Computed properties of SrMn2Al9 (P6/mmm)

The starting structure is a calculated one from the Alexandria database (agm002134350).

Structure relaxed by r2SCAN in the program VASP. Also run on that structure: PBEsol+SOC (VASP). Relaxed separately: PBEsol (VASP).

Computing times, on virtual CPUs of a shared Intel Xeon server
Method | k-points | One run
r2SCAN (VASP) | 5×5×9 | not given
r2SCAN (GPAW) | 5×5×9 | 3.9 min on 8 CPUs
PBEsol (VASP) | 5×5×9 | not given
PBEsol+SOC (VASP) | 5×5×9 | not given
revTPSS (VASP) | 5×5×9 | not given
PBEsol+DMFT (w2dynamics) | 8×6×6 | not given
One run is the wall time to compute the 12-atom cell from scratch, at fixed geometry with those k-points, plus any analysis of its bands, orbitals and charges, which differs between methods. DMFT's k-points and times are for primitive cells, which can have fewer atoms, and one run covers its bands and all the iterations of its loop.

r2SCAN tends to overstate a metal's moments. The formation energy's elemental references include antiferromagnetic fcc Mn. The density of states is a broadened average over interpolated bands, and can be 20% or more from the value at the Fermi level itself. Bulk SrMn2Al9 was computed with parallel spins. At its relaxed geometry under PBEsol, one antiparallel start ends about 105 meV per magnetic atom higher, and no other order was tried. That test may not hold for r2SCAN, which finds much larger moments.

data_SrMn2Al9
_symmetry_space_group_name_H-M 'P6/mmm'
_symmetry_Int_Tables_number 191
_cell_length_a 8.093
_cell_length_b 8.093
_cell_length_c 3.865
_cell_angle_alpha 90
_cell_angle_beta 90
_cell_angle_gamma 120
loop_
_atom_site_label
_atom_site_fract_x
_atom_site_fract_y
_atom_site_fract_z
Al1 0 0.5 0
Al2 0.2134 0.4268 0.5
Mn1 0.3333 0.6667 0
Sr1 0 0 0

At 0 K, the machine-learned potential PET-OMat-S finds it unstable, with imaginary vibration at the zone centre (down to 62i cm⁻¹).

Method | Formation energy (eV/atom) | Spin moment per atom (μB) | Volume per atom (Å³) | Density of states within 0.4 eV of E_F (states/eV per atom)
r2SCAN | −0.204 | 0.29 | 18.27 | 0.32
PBEsol | −0.216 | 0.22 | 17.83 | 0.49
PBEsol+SOC | n/a | 0.25 | n/a | 0.49

It has no band gap in r2SCAN, and the states at the Fermi level are mainly Mn d and Al p. Dynamical mean-field theory (PBEsol+DMFT in w2dynamics; U = 6 eV and J = 0.76 eV on Mn d) describes the paramagnet at 600 K. Such results depend on U and J. The paramagnet is a metal whose quasiparticles are damped, so its mass enhancement is rough. It has a mass enhancement of 2.1 and unscreened d moments of up to 1.1 μB.